Crystal record: GeSb2SeTe3 (Imm2)

The starting structure is that of GeSb2Te4 (I-4m2), with 1/4 of the Te replaced by Se in one ordered arrangement.

Our DFT code relaxed the cell in PBE, with our DFT code's soft PAW datasets, plane waves to 420 eV, Gaussian smearing of 0.02 eV. A copy was also relaxed with the machine-learned potential PET-OMat-S and PBEsol (VASP).

Computing times, on virtual CPUs of a shared Intel Xeon (Granite Rapids) server
Method | k-points | One run
PBE (our DFT code) | 5×5×5 | 2 min on 1 CPU
PBEsol (VASP) | 5×5×5 | not given
SCAN (GPAW) | 5×5×5 | not given
PET-OMat-S | n/a | under 1 s on 1 CPU
One run is the wall time to compute the 7-atom cell from scratch, at fixed geometry with those k-points, plus any analysis of its bands, orbitals and charges, which differs between methods.

A machine-learned potential finds that this structure, once disturbed, distorts and gains at least 29 meV per atom.

data_GeSb2SeTe3
_symmetry_space_group_name_H-M 'Imm2'
_symmetry_Int_Tables_number 44
_cell_length_a 5.97
_cell_length_b 6.117
_cell_length_c 12.493
_cell_angle_alpha 90
_cell_angle_beta 90
_cell_angle_gamma 90
loop_
_atom_site_label
_atom_site_fract_x
_atom_site_fract_y
_atom_site_fract_z
Ge1 0 0 0.0325
Se1 0 0 0.23
Sb1 0 0 0.5203
Sb2 0.5 0 0.2462
Te1 0 0.5 0.4894
Te2 0 0 0.7454
Te3 0.5 0 0.4861

Ge has 1 Se at 2.47 and 4 Te at 3.03 to 3.11 Å.

Property | PBE | PET-OMat-S | PBEsol
Formation energy (eV/atom) | −0.057 | −0.068 | −0.049
Volume per atom (Å³) | 32.59 | 32.59 | 30.09
Highest TO phonon at Γ (cm⁻¹) | 201 | 210 | n/a

It has no band gap in PBE.

At 0 K, PBE finds it unstable, with imaginary vibration at the zone centre (down to 102i cm⁻¹).